Trigonal CaV2Si2O8 from first principles

The starting structure is that of CaAl2Si2O8 (P-3c1), with Al replaced by V.

VASP relaxed the atoms and the lattice in PBE+U, with PBE PAW potentials (O, Si, Ca_pv, V_pv), a 520 eV cutoff, Gaussian smearing of 0.05 eV, U = 3.25 eV on V d and 5×5×2 k-points along the computed cell's own vectors. r2SCAN was run once at that geometry, with no U, from the same starting spins. The spins are collinear and spin–orbit coupling is left out, so no moment has an orbital part. An atom's moment is the part within a sphere round it, so the atoms' moments needn't add up to the cell's. In a test, such moments on V to Ni lay typically 0.2 to 0.4 μB from measured ordered moments. In a test, a search of spin orders like the one below ended with antiparallel spins for three in four known antiferromagnets, and with parallel ones for seven in eight ferromagnets.

Computing times, on virtual CPUs of a shared Intel Xeon server
Method | k-points | Work | Runs | Total CPU time
PBE+U (VASP) | 5×5×2 | 1 cell of 26 atoms, relaxed | 4 | 88 min
r2SCAN (VASP) | 5×5×2 | 1 cell of 26 atoms, fixed geometry | 1 | 48 min
A total includes any relaxation, mostly from another method's geometry, and further runs for band edges, spin states, other properties or references, whose cells and meshes can differ.

The PBE+U formation energy is against the pure elements, each relaxed by the same method but with no U on V. It includes the fitted corrections of Wang et al. (2021) that the Materials Project uses: −0.687 eV for each O and −1.700 eV for each V. In a test on known compounds, such values lay typically 0.05 eV per atom from measured enthalpies, and over 0.18 in one case of ten. It doesn't show whether the crystal is stable against other compounds.

The crystal is trigonal (P-3c1). Its 26-atom cell in POSCAR format:
CaV2Si2O8
1.0
5.2966 0 0
-2.6483 4.587 0
0 0 15.3559
O Si Ca V
16 4 2 4
Direct
0.9725 0.6162 0.4071
0.3838 0.3563 0.4071
0.6437 0.0275 0.4071
0.0275 0.3838 0.5929
0.6162 0.6437 0.5929
0.3563 0.9725 0.5929
0.9725 0.3563 0.9071
0.6437 0.6162 0.9071
0.3838 0.0275 0.9071
0.0275 0.6437 0.0929
0.3563 0.3838 0.0929
0.6162 0.9725 0.0929
0.3333 0.6667 0.2339
0.6667 0.3333 0.2661
0.6667 0.3333 0.7661
0.3333 0.6667 0.7339
0.6667 0.3333 0.3715
0.3333 0.6667 0.6285
0.6667 0.3333 0.8715
0.3333 0.6667 0.1285
0 0 0.5
0 0 0
0.3333 0.6667 0.3551
0.6667 0.3333 0.6449
0.3333 0.6667 0.8551
0.6667 0.3333 0.1449

Spin moments in μB, in the same order of atoms:
PBE+U: 0.00 0.00 0.00 0.00 0.00 0.00 0.00 0.00 0.00 0.00 0.00 0.00 0.00 0.00 0.00 0.00 0.01 0.01 0.01 0.01 0.01 0.01 1.88 1.88 1.88 1.88
r2SCAN: 0.00 0.00 0.00 0.00 0.00 0.00 0.00 0.00 0.00 0.00 0.00 0.00 0.00 0.00 0.00 0.00 0.01 0.01 0.01 0.01 0.01 0.01 1.83 1.83 1.83 1.83

Property | Method and value
Net spin moment of the 26-atom cell | PBE+U gives 8.00 μB, r2SCAN gives 8.00 μB
Formation energy | PBE+U gives −2.977 eV/atom
Volume | PBE+U gives 14.35 Å³ per atom

In PBE+U the state given has parallel spins, and a gap at the computed k-points. Its spins started with sizes of 3 μB on V. The crystal was first relaxed from a start with parallel spins, and two other patterns of signs were then tried at that geometry. The first state is the one given. The nearest other had antiparallel spins that cancel, and lay within 1 meV per atom of V of it, above or below. So small a difference leaves the true order open. The relaxation kept the symmetry of the atoms and their starting spins. Any distortions of under 0.02 Å were then averaged out.